Relaxed structures: SnGe2Se3

Hydrostatic pressure was applied to SnGe2Se3. The atoms and the lattice relaxed at each pressure.

SnGe2Se3 (C2/m), at 1.5 GPa, relaxed in PBE:
{"group": "C2/m", "cell": {"a": 21.089, "b": 4.059, "c": 7.066, "beta": 109.37}, "sites": [["Ge", "2b", 0, 0.5, 0], ["Ge", "2c", 0, 0, 0.5], ["Ge", "4i", 0.1657, 0, 0.9951], ["Se", "4i", 0.0792, 0, 0.2398], ["Se", "4i", 0.0796, 0.5, 0.7515], ["Se", "4i", 0.2463, 0.5, 0.2257], ["Sn", "4i", 0.1643, 0.5, 0.5004]]}

SnGe2Se3 (C2/m), at 3 GPa, relaxed in PBE:
{"group": "C2/m", "cell": {"a": 20.923, "b": 4.025, "c": 7.008, "beta": 109.35}, "sites": [["Ge", "2b", 0, 0.5, 0], ["Ge", "2c", 0, 0, 0.5], ["Ge", "4i", 0.1648, 0, 0.9952], ["Se", "4i", 0.0792, 0, 0.2396], ["Se", "4i", 0.0795, 0.5, 0.7517], ["Se", "4i", 0.2461, 0.5, 0.2256], ["Sn", "4i", 0.165, 0.5, 0.501]]}

SnGe2Se3 (C2/m), at 6 GPa, relaxed in PBE:
{"group": "C2/m", "cell": {"a": 20.644, "b": 3.969, "c": 6.907, "beta": 109.34}, "sites": [["Ge", "2b", 0, 0.5, 0], ["Ge", "2c", 0, 0, 0.5], ["Ge", "4i", 0.1638, 0, 0.9949], ["Se", "4i", 0.0792, 0, 0.2394], ["Se", "4i", 0.0793, 0.5, 0.7517], ["Se", "4i", 0.2459, 0.5, 0.225], ["Sn", "4i", 0.1658, 0.5, 0.5017]]}
